Tetragonal SrMgF4 from first principles

SrMgF4 was built from CaF2 (Fm-3m) by making a 2 + 2 superlattice of Ca and Sr (001) planes, then replacing Ca by Mg.

How was it computed?
We optimised the atoms and lattice with plane-wave PBEsol in Quantum ESPRESSO, keeping the symmetry. We then ran the hybrid PBE0 (VASP) on the result. For comparison we relaxed it with the machine-learned potential PET-MAD-S 1.6.

Computing times, on virtual CPUs of a shared server
Method | k-points | One run
PBEsol (Quantum ESPRESSO) | 6×6×2 | 1.9 min on 4 CPUs
GLLB-SC (GPAW) | 6×6×2 | not given
PBE0 (VASP) | 4×4×1 | not given
PET-MAD-S 1.6 | n/a | under 1 s on 1 CPU
One run is the wall time to compute the 12-atom cell from scratch, at fixed geometry with those k-points, plus any analysis of its bands, orbitals and charges, which differs between methods.

A machine-learned potential finds that this structure, once disturbed, distorts and gains at least 148 meV per atom.

Where are the atoms?
The crystal is tetragonal (P4/nmm). Its primitive cell in fractional coordinates:
a, b, c = 3.75, 3.75, 11.012 Å; α, β, γ = 90°, 90°, 90°
F 0 0.5 0.125
F 0 0.5 0.625
F 0.5 0 0.4032
F 0.5 0 0.8468
F 0.5 0 0.125
F 0.5 0 0.625
F 0 0.5 0.4032
F 0 0.5 0.8468
Sr 0 0 0.9858
Sr 0.5 0.5 0.2642
Mg 0 0 0.5152
Mg 0.5 0.5 0.7348

What does the calculation predict?
Band gap (eV): PBEsol gives 5.92, PBE0 gives 8.89
Formation energy (eV/atom): PBEsol gives −3.634, PET-MAD-S 1.6 gives −3.880
Volume per atom (Å³): PBEsol gives 12.90, PET-MAD-S 1.6 gives 12.98
Long-wavelength refractive index: PBEsol gives 1.51
Highest TO phonon at Γ (cm⁻¹): PBEsol gives 455, PET-MAD-S 1.6 gives 464

In PBEsol the gap is direct; the valence edge is mainly F p; the conduction edge is mainly Mg s and F s. GLLB-SC in the program GPAW disagrees on the band gap, giving 11.49 eV.

What is known of its stability?
At 0 K, PBEsol finds it unstable, with imaginary vibration at the zone centre (down to 114i cm⁻¹).